Relaxed structures: HfSnS4

In HfSnS4, every Hf atom was replaced by Ti, Zr or Mo. Each began in the structure of HfSnS4, and the atoms and the lattice relaxed within its symmetry.

TiSnS4 (P-3m1), relaxed in rev-vdW-DF2 (VASP):
{"group": "P-3m1", "cell": {"a": 3.551, "c": 11.55}, "sites": [["S", "2d", "1/3", "2/3", 0.1175], ["S", "2d", "1/3", "2/3", 0.6324], ["Sn", "1b", 0, 0, 0.5], ["Ti", "1a", 0, 0, 0]]}

ZrSnS4 (P-3m1), relaxed in rev-vdW-DF2 (VASP):
{"group": "P-3m1", "cell": {"a": 3.669, "c": 11.671}, "sites": [["S", "2d", "1/3", "2/3", 0.1245], ["S", "2d", "1/3", "2/3", 0.6275], ["Sn", "1b", 0, 0, 0.5], ["Zr", "1a", 0, 0, 0]]}

TiSnS4 (P-3m1), held on the lattice of HfSnS4, relaxed in rev-vdW-DF2 (VASP):
{"group": "P-3m1", "cell": {"a": 3.648, "c": 11.717}, "sites": [["S", "2d", "1/3", "2/3", 0.1126], ["S", "2d", "1/3", "2/3", 0.6281], ["Sn", "1b", 0, 0, 0.5], ["Ti", "1a", 0, 0, 0]]}
